Relaxed structures: Sc3MnAl3Si2

One point defect at a time was put into Sc3MnAl3Si2: Si-on-Al antisite; Sc vacancy. The perfect cell has 27 atoms. Its lattice was held, and the atoms relaxed.

Sc3MnAl3Si2 (P31m), spin-polarized, not the ground state, relaxed in r2SCAN+rVV10:
{"group": "P31m", "cell": {"a": 6.59, "c": 4.033}, "sites": [["Al", "3c", 0, 0.7596, 0.5002], ["Mn", "1a", 0, 0, 0.0001], ["Sc", "3c", 0, 0.4225, 0.9999], ["Si", "2b", "1/3", "2/3", 0.4999]]}

A neutral Si-on-Al antisite in Sc3MnAl3Si2 (P31m), 27-atom cell, spin-polarized, not the ground state, relaxed in r2SCAN:
27
Lattice="-6.6024 0 -4.0417 3.3012 5.7178 -4.0417 3.3012 -5.7178 -4.0417" pbc="T T T"
Al 0.798 -1.351 -10.127
Al -1.597 0 -10.096
Al 0.798 1.351 -10.127
Sc -1.366 -2.404 -8.085
Mn -0.009 0 -8.083
Sc 2.789 0 -8.092
Sc -1.366 2.404 -8.085
Si 0.02 -3.821 -6.066
Si -3.289 -1.916 -6.068
Si 3.303 -1.905 -6.055
Al -1.596 0 -6.067
Si -3.289 1.916 -6.068
Si 3.303 1.905 -6.055
Si 0.02 3.821 -6.066
Al 0.795 -1.354 -6.042
Al 0.795 1.354 -6.042
Sc 1.92 -3.319 -4.045
Sc -1.375 -2.418 -4.038
Sc -3.814 0 -4.041
Mn -0.093 0 -3.986
Sc 2.757 0 -4.033
Sc -1.375 2.418 -4.038
Sc 1.92 3.319 -4.045
Al 0.808 -1.37 -2.018
Si -1.582 0 -2.02
Al 0.808 1.37 -2.018
Mn -0.087 0 -0.055

A neutral Si-on-Al antisite in Sc3MnAl3Si2 (P31m), 27-atom cell, spin-polarized, not the ground state, relaxed in PBEsol:
27
Lattice="-6.5688 0 -3.9686 3.2844 5.6888 -3.9686 3.2844 -5.6888 -3.9686" pbc="T T T"
Al 0.784 -1.344 -9.953
Al 0.784 1.344 -9.953
Al -1.566 0 -9.907
Sc -1.355 -2.374 -7.941
Mn 0.024 0 -7.937
Sc 2.771 0 -7.947
Sc -1.355 2.374 -7.941
Si 0.014 -3.804 -5.955
Si -3.277 -1.902 -5.96
Al -1.568 0 -5.967
Si -3.277 1.902 -5.96
Si 0.014 3.804 -5.955
Si 3.283 -1.891 -5.943
Al 0.781 -1.346 -5.922
Al 0.781 1.346 -5.922
Si 3.283 1.891 -5.943
Sc 1.911 -3.329 -3.975
Sc -1.371 -2.385 -3.96
Sc -3.795 0 -3.967
Sc 2.726 0 -3.96
Sc -1.371 2.385 -3.96
Sc 1.911 3.329 -3.975
Mn -0.092 0 -3.908
Al 0.788 -1.365 -1.983
Si -1.538 0 -1.984
Al 0.788 1.365 -1.983
Mn -0.081 0 -0.061

A neutral Si-on-Al antisite in Sc3MnAl3Si2 (P31m), 27-atom cell, spin-polarized, not the ground state, relaxed in r2SCAN+rVV10:
27
Lattice="-6.5896 0 -4.0332 3.2948 5.7068 -4.0332 3.2948 -5.7068 -4.0332" pbc="T T T"
Al 0.797 -1.348 -10.106
Al -1.594 0 -10.075
Al 0.797 1.348 -10.106
Sc -1.363 -2.399 -8.068
Mn -0.009 0 -8.066
Sc 2.784 0 -8.075
Sc -1.363 2.399 -8.068
Si 0.02 -3.814 -6.054
Si -3.283 -1.912 -6.055
Al -1.593 0 -6.055
Si -3.283 1.912 -6.055
Si 0.02 3.814 -6.054
Si 3.297 -1.902 -6.042
Al 0.794 -1.352 -6.029
Al 0.794 1.352 -6.029
Si 3.297 1.902 -6.042
Sc 1.916 -3.314 -4.037
Sc -1.372 -2.413 -4.03
Sc -3.807 0 -4.033
Mn -0.093 0 -3.978
Sc 2.752 0 -4.024
Sc -1.372 2.413 -4.03
Sc 1.916 3.314 -4.037
Al 0.807 -1.368 -2.014
Si -1.579 0 -2.016
Al 0.807 1.368 -2.014
Mn -0.087 0 -0.055

A neutral Sc vacancy in Sc3MnAl3Si2 (P31m), 27-atom cell, spin-polarized, not the ground state, relaxed in r2SCAN:
26
Lattice="-6.6024 0 -4.0417 3.3012 5.7178 -4.0417 3.3012 -5.7178 -4.0417" pbc="T T T"
Al 0.804 -1.397 -10.102
Al 0.804 1.397 -10.102
Sc -1.386 -2.433 -8.095
Mn -0.004 0 -8.095
Sc -1.386 2.433 -8.095
Al 4.979 0 -6.185
Si -3.3 -1.9 -6.081
Si 3.297 -1.903 -6.078
Al 0.791 -1.402 -6.053
Al -1.594 0 -6.072
Al 0.791 1.402 -6.053
Si -3.3 1.9 -6.081
Si 3.297 1.903 -6.078
Si -0.01 -3.821 -6.028
Si -0.01 3.821 -6.028
Sc 1.911 -3.318 -4.043
Sc -1.408 -2.447 -4.03
Mn -6.495 0 -4.032
Sc -3.764 0 -4.044
Mn -0.033 0 -4.043
Sc 2.805 0 -4.045
Sc -1.408 2.447 -4.03
Sc 1.911 3.318 -4.043
Al 0.792 -1.384 -2.03
Al 0.792 1.384 -2.03
Al -1.631 0 -1.888

A neutral Sc vacancy in Sc3MnAl3Si2 (P31m), 27-atom cell, spin-polarized, not the ground state, relaxed in PBEsol:
26
Lattice="-6.5688 0 -3.9686 3.2844 5.6888 -3.9686 3.2844 -5.6888 -3.9686" pbc="T T T"
Al 0.796 -1.383 -9.915
Al 0.796 1.383 -9.915
Sc -1.376 -2.405 -7.95
Mn -0.035 0 -7.945
Sc -1.376 2.405 -7.95
Al 4.961 0 -6.076
Si -3.286 -1.892 -5.967
Si 3.277 -1.887 -5.981
Si -3.286 1.892 -5.967
Si 3.277 1.887 -5.981
Si -0.011 -3.807 -5.909
Al 0.782 -1.392 -5.944
Al -1.584 0 -5.946
Al 0.782 1.392 -5.944
Si -0.011 3.807 -5.909
Sc 1.921 -3.316 -3.971
Sc -1.389 -2.397 -3.953
Mn -6.455 0 -3.953
Sc -3.777 0 -3.963
Mn -0.015 0 -3.982
Sc 2.761 0 -3.979
Sc -1.389 2.397 -3.953
Sc 1.921 3.316 -3.971
Al 0.785 -1.37 -1.996
Al 0.785 1.37 -1.996
Al -1.598 0 -1.873

A neutral Sc vacancy in Sc3MnAl3Si2 (P31m), 27-atom cell, spin-polarized, not the ground state, relaxed in r2SCAN+rVV10:
26
Lattice="-6.5896 0 -4.0332 3.2948 5.7068 -4.0332 3.2948 -5.7068 -4.0332" pbc="T T T"
Al 0.802 -1.393 -10.079
Al 0.802 1.393 -10.079
Sc -1.383 -2.428 -8.079
Mn -0.004 0 -8.078
Sc -1.383 2.428 -8.079
Al 4.97 0 -6.175
Si -3.293 -1.897 -6.068
Si 3.289 -1.897 -6.068
Al -1.59 0 -6.058
Si -3.293 1.897 -6.068
Si 3.289 1.897 -6.068
Si -0.011 -3.815 -6.012
Al 0.788 -1.398 -6.04
Al 0.788 1.398 -6.04
Si -0.011 3.815 -6.012
Sc 1.909 -3.309 -4.035
Sc -1.406 -2.439 -4.02
Mn -6.48 0 -4.024
Sc -3.757 0 -4.035
Mn -0.032 0 -4.033
Sc 2.8 0 -4.036
Sc -1.406 2.439 -4.02
Sc 1.909 3.309 -4.035
Al 0.791 -1.382 -2.026
Al 0.791 1.382 -2.026
Al -1.628 0 -1.883
